Relaxed structures: Ta8Al

One point defect at a time was put into Ta8Al: Ta vacancy (next to 2 Al and 12 Ta); Ta vacancy (next to 1 Al and 13 Ta). The perfect cell has 27 atoms. Its lattice was held, and the atoms relaxed.

Ta8Al (I4/mmm), relaxed in r2SCAN:
{"group": "I4/mmm", "cell": {"a": 9.693, "c": 3.414}, "sites": [["Al", "2a", 0, 0, 0], ["Ta", "8h", 0.1657, 0.1657, 0.5], ["Ta", "8i", 0, 0.331, 0]]}

Ta8Al (I4/mmm), relaxed in PBEsol:
{"group": "I4/mmm", "cell": {"a": 9.664, "c": 3.366}, "sites": [["Al", "2a", 0, 0, 0], ["Ta", "8h", 0.1664, 0.1664, 0.5], ["Ta", "8i", 0, 0.3313, 0]]}

A neutral Ta vacancy (next to 2 Al and 12 Ta) in Ta8Al (I4/mmm), 27-atom cell, relaxed in r2SCAN:
{"group": "Fmm2", "cell": {"a": 10.241, "b": 13.708, "c": 13.708}, "sites": [["Al", "4a", 0, 0, 0.6792], ["Al", "8d", 0.1597, 0, 0.164], ["Ta", "4a", 0, 0, 0.3304], ["Ta", "8c", 0, 0.1663, 0.8276], ["Ta", "8c", 0, 0.1703, 0.168], ["Ta", "8c", 0, 0.1711, 0.4991], ["Ta", "8d", 0.1565, 0, 0.5049], ["Ta", "8d", 0.165, 0, 0.8429], ["Ta", "16e", 0.1624, 0.1591, 0.9987], ["Ta", "16e", 0.1686, 0.1647, 0.3325], ["Ta", "16e", 0.171, 0.1633, 0.6629]]}

A neutral Ta vacancy (next to 2 Al and 12 Ta) in Ta8Al (I4/mmm), 27-atom cell, relaxed in PBEsol:
{"group": "Fmm2", "cell": {"a": 10.098, "b": 13.667, "c": 13.667}, "sites": [["Al", "4a", 0, 0, 0.679], ["Al", "8d", 0.1583, 0, 0.1626], ["Ta", "4a", 0, 0, 0.3305], ["Ta", "8c", 0, 0.1662, 0.8279], ["Ta", "8c", 0, 0.171, 0.1685], ["Ta", "8c", 0, 0.171, 0.4989], ["Ta", "8d", 0.1564, 0, 0.5044], ["Ta", "8d", 0.1649, 0, 0.8434], ["Ta", "16e", 0.1627, 0.1601, 0.9991], ["Ta", "16e", 0.1686, 0.1649, 0.3327], ["Ta", "16e", 0.1712, 0.1637, 0.6629]]}

A neutral Ta vacancy (next to 1 Al and 13 Ta) in Ta8Al (I4/mmm), 27-atom cell, relaxed in r2SCAN:
{"group": "Imm2", "cell": {"a": 9.693, "b": 10.241, "c": 9.693}, "sites": [["Al", "2b", 0, 0.5, 0.0145], ["Al", "4d", 0, 0.1853, 0.9935], ["Ta", "2b", 0, 0.5, 0.3288], ["Ta", "4c", 0.1526, 0, 0.1578], ["Ta", "4c", 0.1634, 0, 0.8463], ["Ta", "4c", 0.1738, 0, 0.499], ["Ta", "4d", 0, 0.1618, 0.6704], ["Ta", "4d", 0, 0.1682, 0.3345], ["Ta", "8e", 0.1596, 0.3483, 0.8216], ["Ta", "8e", 0.1648, 0.332, 0.5032], ["Ta", "8e", 0.1721, 0.3318, 0.1714]]}

A neutral Ta vacancy (next to 1 Al and 13 Ta) in Ta8Al (I4/mmm), 27-atom cell, relaxed in PBEsol:
{"group": "Imm2", "cell": {"a": 9.664, "b": 10.098, "c": 9.664}, "sites": [["Al", "2b", 0, 0.5, 0.0139], ["Al", "4d", 0, 0.183, 0.9938], ["Ta", "2b", 0, 0.5, 0.3287], ["Ta", "4c", 0.1542, 0, 0.1594], ["Ta", "4c", 0.165, 0, 0.8445], ["Ta", "4c", 0.1734, 0, 0.4988], ["Ta", "4d", 0, 0.1621, 0.6699], ["Ta", "4d", 0, 0.1681, 0.3347], ["Ta", "8e", 0.1597, 0.3474, 0.8221], ["Ta", "8e", 0.1645, 0.3322, 0.503], ["Ta", "8e", 0.1719, 0.3315, 0.1714]]}
